Trigonal CoNi3GeSi from first principles

This crystal was derived from PdNi3GeSi (P3m1; itself made from Ni2Si by substitution) by replacing Pd by Co.

How was it computed?
Structure relaxed by PBEsol in the program VASP. Relaxed separately: the machine-learned potential PET-OMat-S.

Computing times, on virtual CPUs of a shared server
Method | k-points | One run
PBEsol (VASP) | 11×11×7 | 93 s on 1 CPU
PET-OMat-S | n/a | 1 s on 1 CPU
One run is the wall time to compute the 6-atom cell from scratch, at fixed geometry with those k-points, plus any analysis of its bands, orbitals and charges, which differs between methods.

A machine-learned potential finds that this structure, once disturbed, distorts and gains at least 42 meV per atom. The properties listed below are for a state with no moment on Co or Ni. The plasma energy is the unscreened one, from the bands' slopes on the Fermi surface, which was sampled on a fine grid of its own, and not on the k-mesh. It is not the plasmon's energy, which is shifted by transitions between bands. Among metals that have been measured, Drude fits to optical data mostly come within 10% of such values for simple and noble metals. They are up to about 40% lower for transition metals and their compounds, and lower still for strongly correlated ones. The mean over directions is a root mean square, and can be far from the value in any one direction: here the values in the basal plane and along c differ by a factor of up to 1.7. The product ρλ of resistivity and mean free path follows from the Fermi surface alone, which was sampled on a fine grid of its own, and not on the k-mesh. It assumes one mean free path λ for all electrons, and gives neither ρ nor λ by itself. The smaller it is, the less resistivity a thin film's or wire's surfaces add. As a guide to real films it is rough: among metals that have been measured, fits to resistivity against thickness match it for some, and are larger for most, at times tenfold. The mean over directions is a harmonic one, and can be far from the value in any one direction: here the values in the basal plane and along c differ by a factor of up to 2.4.

Where are the atoms?
The crystal is trigonal (P3m1). Its primitive cell in POSCAR format:
CoNi3GeSi
1.0
3.9007 0 0
-1.9504 3.3781 0
0 0 4.9741
Si Ni Ge Co
1 3 1 1
Direct
0.6667 0.3333 0.7323
0.6667 0.3333 0.2344
0 0 0.7638
0.3333 0.6667 0.996
0 0 0.269
0.3333 0.6667 0.5045

What does the calculation predict?
Property | Method and value
Formation energy (eV/atom) | PBEsol gives −0.426, PET-OMat-S gives −0.340
Volume per atom (Å³) | PBEsol gives 10.92, PET-OMat-S gives 11.30
Drude plasma energy (mean over directions), in eV | PBEsol gives 4.64
Resistivity times mean free path, ρλ (mean over directions), in 10⁻¹⁶ Ω m² | PBEsol gives 10.60

It has no band gap in PBEsol, and the states at the Fermi level are mainly Ni d and Co d.

What is known of its stability?
At 0 K, PET-OMat-S finds it unstable, with imaginary vibration in a supercell of 48 atoms (down to 53i cm⁻¹).